Relaxed structures: CdSiP2

In CdSiP2, one Cd atom in 8 was replaced by Be or Gd. All runs used one cell of 32 atoms, in which the atoms and the lattice relaxed.

CdSiP2 (I-42d), relaxed in PBEsol:
{"group": "I-42d", "cell": {"a": 5.648, "c": 10.487}, "sites": [["Cd", "4a", 0, 0, 0], ["P", "8d", 0.2072, 0.75, 0.625], ["Si", "4b", 0, 0, 0.5]]}

Be substituting for Cd in CdSiP2 (I-42d), 1 in 8, relaxed in PBEsol:
{"group": "I-4", "cell": {"a": 7.877, "c": 20.995}, "sites": [["Be", "2d", 0, 0.5, 0.75], ["Cd", "2a", 0, 0, 0], ["Cd", "2b", 0, 0, 0.5], ["Cd", "2c", 0, 0.5, 0.25], ["Cd", "8g", 0.2412, 0.7474, 0.6268], ["P", "8g", 0.019, 0.2287, 0.1863], ["P", "8g", 0.0202, 0.7268, 0.939], ["P", "8g", 0.0219, 0.7334, 0.4344], ["P", "8g", 0.0221, 0.2502, 0.6953], ["Si", "4e", 0, 0, 0.2488], ["Si", "4f", 0, 0.5, 0.0035], ["Si", "8g", 0.2445, 0.7451, 0.8731]]}

Be substituting for Cd in CdSiP2 (I-42d), 1 in 8, relaxed in r2SCAN:
{"group": "I-4", "cell": {"a": 7.94, "c": 21.001}, "sites": [["Be", "2d", 0, 0.5, 0.75], ["Cd", "2a", 0, 0, 0], ["Cd", "2b", 0, 0, 0.5], ["Cd", "2c", 0, 0.5, 0.25], ["Cd", "8g", 0.2422, 0.7478, 0.6266], ["P", "8g", 0.021, 0.2271, 0.1864], ["P", "8g", 0.0218, 0.7255, 0.9389], ["P", "8g", 0.0231, 0.2481, 0.6949], ["P", "8g", 0.0237, 0.7316, 0.4346], ["Si", "4e", 0, 0, 0.2487], ["Si", "4f", 0, 0.5, 0.0032], ["Si", "8g", 0.2446, 0.7453, 0.8732]]}

Gd substituting for Cd in CdSiP2 (I-42d), 1 in 8, spin-polarized, relaxed in PBEsol:
{"group": "I-4", "cell": {"a": 8.107, "c": 20.632}, "sites": [["Cd", "2a", 0, 0, 0], ["Cd", "2b", 0, 0, 0.5], ["Cd", "2c", 0, 0.5, 0.25], ["Cd", "8g", 0.2476, 0.7484, 0.1255], ["Gd", "2d", 0, 0.5, 0.75], ["P", "8g", 0.0198, 0.7264, 0.439], ["P", "8g", 0.0209, 0.7289, 0.9365], ["P", "8g", 0.0222, 0.229, 0.188], ["P", "8g", 0.0255, 0.2168, 0.6834], ["Si", "4e", 0, 0, 0.2498], ["Si", "4f", 0, 0.5, 0.5018], ["Si", "8g", 0.2456, 0.2526, 0.1234]]}

Gd substituting for Cd in CdSiP2 (I-42d), 1 in 8, spin-polarized, relaxed in r2SCAN:
{"group": "I-4", "cell": {"a": 8.164, "c": 20.693}, "sites": [["Cd", "2a", 0, 0, 0], ["Cd", "2b", 0, 0, 0.5], ["Cd", "2c", 0, 0.5, 0.25], ["Cd", "8g", 0.2464, 0.7478, 0.1249], ["Gd", "2d", 0, 0.5, 0.75], ["P", "8g", 0.0226, 0.7247, 0.439], ["P", "8g", 0.0226, 0.7272, 0.9366], ["P", "8g", 0.0244, 0.2269, 0.188], ["P", "8g", 0.0258, 0.2168, 0.6836], ["Si", "4e", 0, 0, 0.2501], ["Si", "4f", 0, 0.5, 0.5017], ["Si", "8g", 0.2467, 0.2519, 0.1236]]}
